Magnetic moments of YV2F11 (I4/mcm)

The starting structure is that of LaZr2F11 (Ibam), with Zr replaced by V, and La replaced by Y.

Method
VASP relaxed the atoms and the lattice in PBE+U, with PBE PAW potentials (F, V_pv, Y_sv), a 520 eV cutoff, Gaussian smearing of 0.05 eV, U = 3.25 eV on V d and 4×4×4 k-points along the computed cell's own vectors. r2SCAN was run once at that geometry, with no U, from the same starting spins. The spins are collinear and spin–orbit coupling is left out, so no moment has an orbital part. An atom's moment is the part within a sphere round it, so the atoms' moments needn't add up to the cell's. In a test, such moments on V to Ni lay typically 0.2 to 0.4 μB from measured ordered moments. In a test, a search of spin orders like the one below ended with antiparallel spins for three in four known antiferromagnets, and with parallel ones for seven in eight ferromagnets.

Computing times, on virtual CPUs of a shared Intel Xeon server
Method | k-points | Work | Runs | Total CPU time
PBE+U (VASP) | 4×4×4 | 1 cell of 28 atoms, relaxed | 4 | 4.7 h
r2SCAN (VASP) | 4×4×4 | 1 cell of 28 atoms, fixed geometry | 1 | 2.6 h
A total includes any relaxation, mostly from another method's geometry, and further runs for band edges, spin states, other properties or references, whose cells and meshes can differ.

The atoms moved far, or the cell changed much in shape, as it relaxed. So its bonds may not be those of the starting structure. The PBE+U formation energy is against the pure elements, each relaxed by the same method but with no U on V. It includes the fitted corrections of Wang et al. (2021) that the Materials Project uses: −0.462 eV for each F and −1.700 eV for each V. In a test on known compounds, such values lay typically 0.05 eV per atom from measured enthalpies, and over 0.18 in one case of ten. It doesn't show whether the crystal is stable against other compounds.

Structure
The crystal is tetragonal, I4/mcm (No. 140), with a = 8.642 Å, c = 10.299 Å. These and the sites are of the conventional cell, and the computed one has 28 atoms.

Element | Site | Position | Spin moment in PBE+U (μB) | Spin moment in r2SCAN (μB)
F | 4d | 0, 1/2, 0 | −0.02 | −0.02
F | 8h | 0.3053, 0.1947, 0 | −0.04 | −0.06
F | 32m | 0.0580, 0.2195, 0.1308 | 0.01 | 0.01
V | 8h | 0.1635, 0.3365, 0 | 1.00 | 0.98
Y | 4a | 0, 0, 1/4 | 0.00 | 0.00

Results
Net spin moment of the 28-atom cell: PBE+U gives 4.00 μB, r2SCAN gives 3.99 μB
Formation energy: PBE+U gives −3.394 eV/atom
Volume: PBE+U gives 13.74 Å³ per atom

In PBE+U the state given has parallel spins, and a gap at the computed k-points. Its spins started with sizes of 3 μB on V. The crystal was first relaxed from a start with parallel spins, and two other patterns of signs were then tried at that geometry. The first state is the one given. The nearest other had antiparallel spins that cancel, and lay within 1 meV per atom of V of it, above or below. So small a difference leaves the true order open. The relaxation kept the symmetry of the atoms and their starting spins. Any distortions of under 0.02 Å were then averaged out. The crystal started in the space group Ibam and ended in I4/mcm.